Relaxed structures: CaGa2GeTe

One point defect at a time was put into CaGa2GeTe: Ge-on-Ga antisite (next to 1 Ga and 3 Te); Ga-on-Te antisite; O interstitial. The perfect cell has 30 atoms. Its lattice was held, and the atoms relaxed.

A neutral Ge-on-Ga antisite (next to 1 Ga and 3 Te) in CaGa2GeTe (P63mc), 30-atom cell, relaxed in PBE (VASP):
{"group": "P31m", "cell": {"a": 7.342, "c": 17.419}, "sites": [["Ca", "3c", 0, 0.3311, 0.0199], ["Ca", "3c", 0, 0.3323, 0.5186], ["Ga", "1a", 0, 0, 0.6611], ["Ga", "2b", "1/3", "2/3", 0.6572], ["Ga", "2b", "1/3", "2/3", 0.804], ["Ga", "3c", 0, 0.6659, 0.1596], ["Ga", "3c", 0, 0.6661, 0.3067], ["Ge", "1a", 0, 0, 0.1227], ["Ge", "1a", 0, 0, 0.8131], ["Ge", "2b", "1/3", "2/3", 0.1218], ["Ge", "3c", 0, 0.6681, 0.622], ["Te", "1a", 0, 0, 0.3925], ["Te", "2b", "1/3", "2/3", 0.3934], ["Te", "3c", 0, 0.6612, 0.8924]]}

A neutral Ga-on-Te antisite in CaGa2GeTe (P63mc), 30-atom cell, relaxed in PBE (VASP):
{"group": "P31m", "cell": {"a": 7.342, "c": 17.419}, "sites": [["Ca", "3c", 0, 0.3343, 0.5079], ["Ca", "3c", 0, 0.3344, 0.0221], ["Ga", "1a", 0, 0, 0.3951], ["Ga", "1a", 0, 0, 0.6547], ["Ga", "1a", 0, 0, 0.8052], ["Ga", "2b", "1/3", "2/3", 0.6552], ["Ga", "2b", "1/3", "2/3", 0.8054], ["Ga", "3c", 0, 0.668, 0.168], ["Ga", "3c", 0, 0.7095, 0.3169], ["Ge", "1a", 0, 0, 0.1241], ["Ge", "2b", "1/3", "2/3", 0.1282], ["Ge", "3c", 0, 0.6666, 0.6173], ["Te", "2b", "1/3", "2/3", 0.3825], ["Te", "3c", 0, 0.6665, 0.8938]]}

A neutral O interstitial in CaGa2GeTe (P63mc), 30-atom cell, relaxed in PBE (VASP):
{"group": "P31m", "cell": {"a": 7.342, "c": 17.419}, "sites": [["Ca", "3c", 0, 0.6668, 0.0203], ["Ca", "3c", 0, 0.6939, 0.5148], ["Ga", "1a", 0, 0, 0.1584], ["Ga", "1a", 0, 0, 0.3048], ["Ga", "2b", "1/3", "2/3", 0.1573], ["Ga", "2b", "1/3", "2/3", 0.3016], ["Ga", "3c", 0, 0.3383, 0.8091], ["Ga", "3c", 0, 0.3477, 0.6631], ["Ge", "1a", 0, 0, 0.6478], ["Ge", "2b", "1/3", "2/3", 0.6172], ["Ge", "3c", 0, 0.3326, 0.1199], ["O", "1a", 0, 0, 0.5345], ["Te", "1a", 0, 0, 0.8927], ["Te", "2b", "1/3", "2/3", 0.8944], ["Te", "3c", 0, 0.3431, 0.386]]}
